Relaxed structures: Th2S2SeH2

Sheets with different numbers of (0001) layers were taken from layered Th2S2SeH2, stacked as in the bulk. Indices refer to the conventional cell of the ordered crystal (R-3m). Each sheet stands free in vacuum, and its atoms and in-plane lattice relaxed.

Th2S2SeH2 (R-3m), relaxed in rVV10:
{"group": "R-3m", "cell": {"a": 4.064, "c": 30.71}, "sites": [["H", "6c", 0, 0, 0.3964], ["S", "6c", 0, 0, 0.1198], ["Se", "3a", 0, 0, 0], ["Th", "6c", 0, 0, 0.2632]]}

A sheet of Th2S2SeH2 (R-3m), 1 layer, relaxed in r2SCAN+D3(BJ):
7
Lattice="4.0181 0 0 -2.009 3.4797 0 0 0 20.358" pbc="T T F"
S 0 0 6.54
Th 0 2.32 8.058
H 2.009 1.16 8.264
Se 0 0 10.179
H 0 2.32 12.094
Th 2.009 1.16 12.3
S 0 0 13.818

A sheet of Th2S2SeH2 (R-3m), 1 layer, relaxed in rVV10:
7
Lattice="4.0565 0 0 -2.0283 3.5131 0 0 0 20.358" pbc="T T F"
S 0 0 6.487
Th 0 2.342 8.022
H 2.028 1.171 8.24
Se 0 0 10.179
H 0 2.342 12.118
Th 2.028 1.171 12.336
S 0 0 13.871

A sheet of Th2S2SeH2 (R-3m), 2 layers, relaxed in r2SCAN+D3(BJ):
14
Lattice="4.0191 0 0 -2.0096 3.4806 0 0 0 30.5944" pbc="T T F"
S 0 0 6.536
Th 0 2.32 8.054
H 2.01 1.16 8.26
Se 0 0 10.174
H 0 2.32 12.089
Th 2.01 1.16 12.293
S 0 0 13.804
S 2.01 1.16 16.791
Th 0 0 18.302
H 0 2.32 18.506
Se 2.01 1.16 20.42
H 0 0 22.335
Th 0 2.32 22.541
S 2.01 1.16 24.058

A sheet of Th2S2SeH2 (R-3m), 2 layers, relaxed in rVV10:
14
Lattice="4.0597 0 0 -2.0299 3.5158 0 0 0 30.5944" pbc="T T F"
S 0 0 6.482
Th 0 2.344 8.016
H 2.03 1.172 8.234
Se 0 0 10.172
H 0 2.344 12.111
Th 2.03 1.172 12.327
S 0 0 13.855
S 2.03 1.172 16.74
Th 0 0 18.268
H 0 2.344 18.484
Se 2.03 1.172 20.422
H 0 0 22.361
Th 0 2.344 22.579
S 2.03 1.172 24.112

A sheet of Th2S2SeH2 (R-3m), 3 layers, relaxed in r2SCAN+D3(BJ):
21
Lattice="4.0197 0 0 -2.0099 3.4812 0 0 0 40.8309" pbc="T T F"
S 0 0 6.552
Th 0 2.321 8.069
H 2.01 1.16 8.275
Se 0 0 10.189
H 0 2.321 12.103
Th 2.01 1.16 12.307
S 0 0 13.817
S 2.01 1.16 16.789
Th 0 0 18.299
H 0 2.321 18.503
Se 2.01 1.16 20.415
H 0 0 22.328
Th 0 2.321 22.532
S 2.01 1.16 24.042
S 0 2.321 27.014
Th 2.01 1.16 28.524
H 0 0 28.728
Se 0 2.321 30.642
H 2.01 1.16 32.556
Th 0 0 32.762
S 0 2.321 34.279

A sheet of Th2S2SeH2 (R-3m), 3 layers, relaxed in rVV10:
21
Lattice="4.0613 0 0 -2.0307 3.5172 0 0 0 40.8309" pbc="T T F"
S 0 0 6.509
Th 0 2.345 8.042
H 2.031 1.172 8.26
Se 0 0 10.197
H 0 2.345 12.136
Th 2.031 1.172 12.35
S 0 0 13.877
S 2.031 1.172 16.737
Th 0 0 18.264
H 0 2.345 18.479
Se 2.031 1.172 20.415
H 0 0 22.352
Th 0 2.345 22.567
S 2.031 1.172 24.094
S 0 2.345 26.954
Th 2.031 1.172 28.481
H 0 0 28.695
Se 0 2.345 30.634
H 2.031 1.172 32.571
Th 0 0 32.789
S 0 2.345 34.322
